Relaxed structures: Pd2AsPBr2

Superlattices of Pd2AsPBr2 and Pd2BiAsBr2 were built with (010) interfaces. Each has n planes of P and then n of Bi, and n was varied. Indices refer to the conventional cell of the ordered crystal (P21). Each stands free: its atoms and lattice relaxed, so the two kinds of layer share one in-plane lattice. The two pure crystals are given unstrained, in the same structure.

Pd4BiAs2PBr4 (P1), 2 + 2 superlattice, relaxed in PBE (VASP):
24
Lattice="0.018 -6.0269 -0.0101 -6.9641 -0.037 0.0394 0.0795 -0.0222 -13.9531" pbc="T T T"
Br -4.262 -5.207 -13.508
Pd -1.12 -0.101 -13.462
Bi -6.326 -2.16 -13.092
As -0.612 -5.226 -11.297
Br -2.749 -2.168 -11.019
Pd -6.579 -3.216 -10.593
Pd -2.363 -5.949 -9.68
Br -6.162 -0.843 -9.732
Bi -4.124 -3.931 -9.355
Br -0.675 -3.839 -7.647
As -2.857 -0.896 -7.522
Pd -4.183 -2.809 -6.824
Pd -0.489 -0.292 -6.703
P -6.417 -2.323 -6.195
Br -4.099 -5.306 -6.067
As -0.39 -5.265 -4.44
Pd -5.794 -3.316 -4.224
Br -2.517 -2.192 -4.091
Pd -2.694 -5.747 -3.242
Br -6.162 -0.928 -3.004
P -3.837 -3.78 -2.828
As -3.039 -0.774 -1.053
Br -0.804 -3.867 -0.79
Pd -4.147 -2.897 -0.719
